Relaxed structures: SrAl4O7

In SrAl4O7, one Al atom in 8 (site 1 of 2) was replaced by Na or Zr. All runs used one cell of 24 atoms, in which the atoms and the lattice relaxed.

Na substituting for Al (site 1 of 2) in SrAl4O7 (C2/c), 1 in 8, spin-polarized, relaxed in HSE06:
24
Lattice="-1.491 0.0038 5.2934 6.8391 -4.8888 0.1958 6.4139 4.2737 0.0766" pbc="T T T"
O 1.485 -0.459 0.311
O 9.17 0.631 0.672
O 5.946 0.256 0.848
O 8.694 -2.905 1.06
Al 4.63 -0.875 1.25
Al 10.768 0.394 1.285
Sr 5.838 2.679 1.383
Na 7.76 -0.867 1.553
Al 1.943 0.445 1.736
O 5.102 -2.404 1.844
O 3.559 0.016 2.349
O 10.86 -0.728 2.642
O 0.755 0.193 2.965
O 6.937 1.785 3.526
O 8.12 -1.022 3.689
Al 9.841 -1.276 3.981
Sr 5.823 -3.193 4.11
Al 0.96 -1.013 4.244
Al 3.866 0.322 4.191
O 3.497 2.007 4.26
O 5.474 -0.505 4.357
Al 7.15 0.272 4.359
O 2.617 -0.844 4.839
O 10.346 -0.242 5.335

Na substituting for Al (site 1 of 2) in SrAl4O7 (C2/c), 1 in 8, spin-polarized, relaxed in PBEsol:
24
Lattice="-1.5027 0.005 5.2873 6.8406 -4.9186 0.1799 6.3732 4.2399 0.052" pbc="T T T"
O 1.469 -0.521 0.332
O 9.135 0.606 0.633
O 5.936 0.25 0.844
O 8.628 -2.982 0.955
Al 10.746 0.357 1.246
Al 4.617 -0.881 1.262
Sr 5.768 2.652 1.369
Na 7.74 -0.971 1.498
Al 1.92 0.486 1.729
O 5.111 -2.413 1.859
O 3.54 0.024 2.35
O 10.827 -0.793 2.59
O 0.725 0.192 2.963
O 6.863 1.741 3.466
O 8.085 -1.073 3.651
Al 9.814 -1.327 3.941
Sr 5.851 -3.198 4.108
Al 0.946 -1.03 4.226
Al 3.857 0.3 4.199
O 5.452 -0.574 4.318
Al 7.102 0.229 4.305
O 3.476 1.994 4.266
O 2.6 -0.877 4.832
O 10.324 -0.275 5.29

Na substituting for Al (site 1 of 2) in SrAl4O7 (C2/c), 1 in 8, spin-polarized, relaxed in r2SCAN:
24
Lattice="-1.4953 0.017 5.2952 6.8496 -4.9475 0.1811 6.3278 4.1902 0.0578" pbc="T T T"
O 1.469 -0.459 0.3
O 9.107 0.539 0.65
O 5.92 0.219 0.83
O 8.73 -2.973 1.03
Al 4.615 -0.922 1.242
Al 10.706 0.283 1.259
Sr 5.719 2.614 1.38
Na 7.693 -0.991 1.524
Al 1.94 0.452 1.73
O 5.146 -2.437 1.829
O 3.546 -0.029 2.339
O 10.78 -0.837 2.618
O 0.743 0.182 2.951
O 6.822 1.69 3.505
O 8.042 -1.128 3.672
Al 9.768 -1.389 3.957
Sr 5.864 -3.225 4.111
Al 0.938 -1.021 4.233
Al 3.842 0.269 4.184
O 3.426 1.951 4.235
O 5.425 -0.606 4.344
Al 7.082 0.182 4.338
O 2.59 -0.891 4.834
O 10.27 -0.357 5.313

Na substituting for Al (site 1 of 2) in SrAl4O7 (C2/c), 1 in 8, spin-polarized, relaxed in r2SCAN+rVV10:
24
Lattice="-1.4928 0.0429 5.2868 6.8597 -5.0254 0.163 6.193 4.0562 0.0438" pbc="T T T"
O 1.439 -0.446 0.28
O 9.012 0.405 0.631
O 5.884 0.157 0.78
O 8.82 -3.035 1.049
Al 4.594 -0.995 1.219
Al 10.606 0.116 1.23
Sr 5.547 2.505 1.372
Na 7.587 -1.144 1.504
Al 1.939 0.433 1.718
O 5.209 -2.481 1.804
O 3.535 -0.099 2.316
O 10.661 -0.992 2.595
O 0.728 0.166 2.926
O 6.638 1.547 3.485
O 7.925 -1.27 3.657
Al 9.651 -1.549 3.928
Sr 5.906 -3.295 4.095
Al 0.897 -1.028 4.221
Al 3.802 0.199 4.16
O 3.309 1.865 4.189
O 5.342 -0.752 4.345
Al 6.979 0.057 4.32
O 2.548 -0.952 4.814
O 10.159 -0.525 5.284

Zr substituting for Al (site 1 of 2) in SrAl4O7 (C2/c), 1 in 8, spin-polarized, relaxed in HSE06:
24
Lattice="-1.6969 -0.0003 5.3059 6.7202 -4.7518 -0.0886 6.5909 4.5641 -0.1285" pbc="T T T"
O 9.139 0.573 0.105
O 1.496 -0.477 0.163
O 8.381 -2.573 0.713
Al 10.734 0.693 0.838
Zr 7.761 -0.723 0.965
Sr 6.072 2.914 1.199
Al 4.667 -0.666 1.276
Al 1.79 0.604 1.517
O 4.606 -2.344 1.689
O 6.093 0.308 1.72
O 10.844 -0.435 2.213
O 3.394 0.212 2.182
O 0.665 0.301 2.831
O 8.101 -0.692 3.069
O 7.239 2.217 3.263
Al 9.798 -0.958 3.543
Al 6.905 0.549 3.627
Sr 5.447 -3.195 3.876
Al 3.731 0.527 3.898
Al 0.926 -0.838 4.172
O 5.335 -0.13 4.227
O 3.529 2.209 4.222
O 2.56 -0.445 4.847
O 10.157 0.113 4.912

Zr substituting for Al (site 1 of 2) in SrAl4O7 (C2/c), 1 in 8, spin-polarized, relaxed in PBEsol:
24
Lattice="-1.6918 -0.0039 5.3027 6.6993 -4.7371 -0.0855 6.5949 4.5846 -0.124" pbc="T T T"
O 9.119 0.599 0.104
O 1.464 -0.47 0.167
O 8.367 -2.54 0.701
Al 10.726 0.723 0.843
Zr 7.766 -0.696 0.968
Sr 6.08 2.945 1.2
Al 4.674 -0.663 1.282
Al 1.782 0.617 1.521
O 4.573 -2.34 1.722
O 6.099 0.34 1.732
O 10.858 -0.427 2.208
O 3.394 0.233 2.182
O 0.645 0.323 2.835
O 8.099 -0.679 3.055
O 7.237 2.243 3.252
Al 9.803 -0.941 3.541
Al 6.889 0.568 3.607
Sr 5.421 -3.178 3.881
Al 3.729 0.53 3.907
Al 0.913 -0.832 4.173
O 5.334 -0.156 4.234
O 3.551 2.217 4.248
O 2.55 -0.442 4.85
O 10.158 0.15 4.905

Zr substituting for Al (site 1 of 2) in SrAl4O7 (C2/c), 1 in 8, spin-polarized, relaxed in r2SCAN:
24
Lattice="-1.6863 -0.0027 5.3106 6.7019 -4.7487 -0.0789 6.5727 4.5611 -0.1234" pbc="T T T"
O 9.106 0.589 0.117
O 1.477 -0.476 0.164
O 8.402 -2.568 0.721
Al 10.705 0.696 0.851
Zr 7.748 -0.725 0.986
Sr 6.049 2.907 1.207
Al 4.663 -0.67 1.276
Al 1.787 0.602 1.52
O 4.588 -2.343 1.706
O 6.079 0.32 1.735
O 10.81 -0.441 2.22
O 3.387 0.205 2.184
O 0.659 0.309 2.836
O 8.075 -0.709 3.093
O 7.232 2.213 3.272
Al 9.779 -0.965 3.56
Al 6.886 0.548 3.639
Sr 5.435 -3.168 3.894
Al 3.725 0.517 3.9
Al 0.921 -0.835 4.178
O 5.324 -0.155 4.237
O 3.535 2.2 4.226
O 2.554 -0.447 4.854
O 10.133 0.114 4.926

Zr substituting for Al (site 1 of 2) in SrAl4O7 (C2/c), 1 in 8, spin-polarized, relaxed in r2SCAN+rVV10:
24
Lattice="-1.6748 -0.0024 5.3018 6.6714 -4.733 -0.0742 6.5408 4.5432 -0.1188" pbc="T T T"
O 9.056 0.604 0.122
O 1.458 -0.48 0.166
O 8.391 -2.557 0.715
Al 10.654 0.696 0.857
Zr 7.72 -0.724 0.996
Sr 6.013 2.892 1.211
Al 4.643 -0.667 1.277
Al 1.775 0.601 1.517
O 4.568 -2.334 1.718
O 6.054 0.325 1.736
O 10.757 -0.449 2.217
O 3.37 0.203 2.185
O 0.648 0.319 2.835
O 8.03 -0.729 3.103
O 7.212 2.203 3.26
Al 9.738 -0.967 3.564
Al 6.855 0.543 3.637
Sr 5.414 -3.138 3.894
Al 3.712 0.507 3.897
Al 0.913 -0.831 4.171
O 5.303 -0.178 4.231
O 3.533 2.188 4.229
O 2.543 -0.451 4.85
O 10.089 0.119 4.92
